Ce2YMn4Sn4 (Immm)

This crystal was modelled from La3Mn4Sn4 (Immm) by replacing 33.3% of the La by Y in an ordered pattern, then replacing La by Ce.

Method
Our DFT code relaxed the cell in PBEsol, with our DFT code's soft PAW datasets, plane waves to 420 eV, Gaussian smearing of 0.1 eV. A copy was also relaxed with the machine-learned potential PET-OMat-S.

Computing times, on virtual CPUs of a shared AMD EPYC server
Method | k-points | One run
PBEsol (our DFT code) | 7×7×7 | 85 s on 6 CPUs
r2SCAN (VASP) | 7×7×7 | not given
PET-OMat-S | n/a | under 1 s on 1 CPU
One run is the wall time to compute the 11-atom cell from scratch, at fixed geometry with those k-points, plus any analysis of its bands, orbitals and charges, which differs between methods.

The formation energy's elemental references include antiferromagnetic fcc Mn. PBEsol: Without U the 4f levels lie too near the Fermi level. The density of states is a broadened average over interpolated bands, and can be 20% or more from the value at the Fermi level itself. Bulk Ce2YMn4Sn4 was computed with parallel spins. At its relaxed geometry under PBEsol, the lower of two antiparallel starts ends within 15 meV per magnetic atom, so the true order is left open.

Structure
The crystal is orthorhombic, Immm (No. 71), with a = 4.498 Å, b = 7.077 Å, c = 14.415 Å. Its sites are Mn 8l (0, 0.309, 0.3181); Sn 4h (0, 0.206, 1/2), 4i (0, 0, 0.2113); Y 2a (0, 0, 0); Ce 4j (0, 1/2, 0.1332).

Properties
Property | PBEsol | PET-OMat-S
Formation energy (eV/atom) | −0.233 | −0.308
Spin moment per atom (μB) | 0.97 | n/a
Volume per atom (Å³) | 20.86 | 22.25
Bulk modulus (GPa) | n/a | 58
Density of states within 0.4 eV of E_F (states/eV per atom) | 1.85 | n/a

It has no band gap in PBEsol, and the states at the Fermi level are mainly Ce f and Mn d. Local-orbital PBEsol in the program CP2K has no result, as it didn't converge within the allowed steps. The hybrid HSE06 in our DFT code has no result, as its electronic state failed the program's own checks.

Stability
At 0 K, PET-OMat-S finds a vibration that is very soft or unstable.